Relaxed structures: HfSnO4

Superlattices of HfSnO4 and HfSiO4 were built with (010) interfaces. Each has n planes of Sn and then n of Si, and n was varied. Indices refer to the conventional cell of the ordered crystal (P21/c). On the tetragonal axes of the simpler crystal in which Sn and Hf aren't told apart, (010) is of the type {100}. Each stands free: its atoms and lattice relaxed, so the two kinds of layer share one in-plane lattice. The two pure crystals are given unstrained, in the same structure.

Hf2SnSiO8 (P-1), 1 + 1 superlattice, relaxed in PBE (GPAW):
{"group": "P-1", "cell": {"a": 4.749, "b": 5.582, "c": 5.607, "alpha": 68.04, "beta": 89.75, "gamma": 89.38}, "sites": [["Hf", "1f", 0.5, 0, 0.5], ["Hf", "1g", 0, 0.5, 0.5], ["O", "2i", 0.1677, 0.863, 0.3581], ["O", "2i", 0.2284, 0.3524, 0.8499], ["O", "2i", 0.3162, 0.8155, 0.8707], ["O", "2i", 0.3213, 0.3759, 0.3098], ["Si", "1e", 0.5, 0.5, 0], ["Sn", "1a", 0, 0, 0]]}

HfSiO4 (P21/c), relaxed in PBE (GPAW):
{"group": "P2_1/c", "cell": {"a": 5.37, "b": 4.61, "c": 5.356, "beta": 110.98}, "sites": [["Hf", "2d", 0.5, 0, 0.5], ["O", "4e", 0.1292, 0.718, 0.8172], ["O", "4e", 0.3178, 0.1588, 0.115], ["Si", "2a", 0, 0, 0]]}
